Computed properties of CsLuTi2O6 (Amm2)

CsLuTi2O6 was modelled from KLuTi2O6 (Cm; itself made from BaTiO3 by substitution) by replacing K by Cs.

How was it computed?
The geometry is from PBE (VASP, 520 eV cutoff) under symmetry constraints. Single-point runs followed with the hybrid HSE06 (our DFT code). Values from PBEsol+U (our DFT code; an effective U of 4 eV on Ti d (orthogonalised atomic orbitals)) follow a separate relaxation.

Computing times, on virtual CPUs of a shared Intel Xeon (Granite Rapids) server
Method | k-points | One run
PBE (VASP) | 6×6×3 | not given
PBEsol+U (our DFT code) | 6×6×3 | 37 s on 1 CPU
r2SCAN (our DFT code) | 6×6×3 | 51 s on 1 CPU
HSE06 (our DFT code) | 4×4×2 | 3.1 min on 1 CPU
One run is the wall time to compute the 10-atom cell from scratch, at fixed geometry with those k-points, plus any analysis of its bands, orbitals and charges, which differs between methods.

A machine-learned potential finds that this structure, once disturbed, distorts and gains at least 152 meV per atom. PBE (VASP): With the Lu_3 pseudopotential, Lu's bonds to O and F come out up to about 1% shorter than in all-electron runs with the same functional, and volumes up to 4% smaller.

Where are the atoms?
The crystal is orthorhombic (Amm2). Its primitive cell in fractional coordinates:
a, b, c = 4.218, 4.218, 7.648 Å; α, β, γ = 90°, 90°, 86.62°
O 0.0411 0.5394 0.2864
O 0.5394 0.0411 0.2864
O 0.5549 0.5549 0.4971
O 0.0411 0.5394 0.7078
O 0.5394 0.0411 0.7078
O 0.5052 0.5052 0.9971
Cs 0.0014 0.0014 0.9971
Ti 0.4684 0.4684 0.2522
Ti 0.4684 0.4684 0.7421
Lu 0.8984 0.8984 0.4971

What does the calculation predict?
Band gap (eV): PBE gives 2.76, HSE06 gives 4.30, PBEsol+U gives 2.67
Formation energy (eV/atom): PBE gives −2.875
Volume per atom (Å³): PBE gives 13.58, PBEsol+U gives 12.45
Harmonic-mean electron mass (m_e): PBE gives 1.374, PBEsol+U gives 2.490
Harmonic-mean hole mass (m_e): PBE gives 1.87, PBEsol+U gives 1.49

In PBE the gap is indirect; the valence edge is mainly O p; the conduction edge is mainly Ti d.

What is known of its stability?
At 0 K, PBE in our DFT code finds it unstable against strain.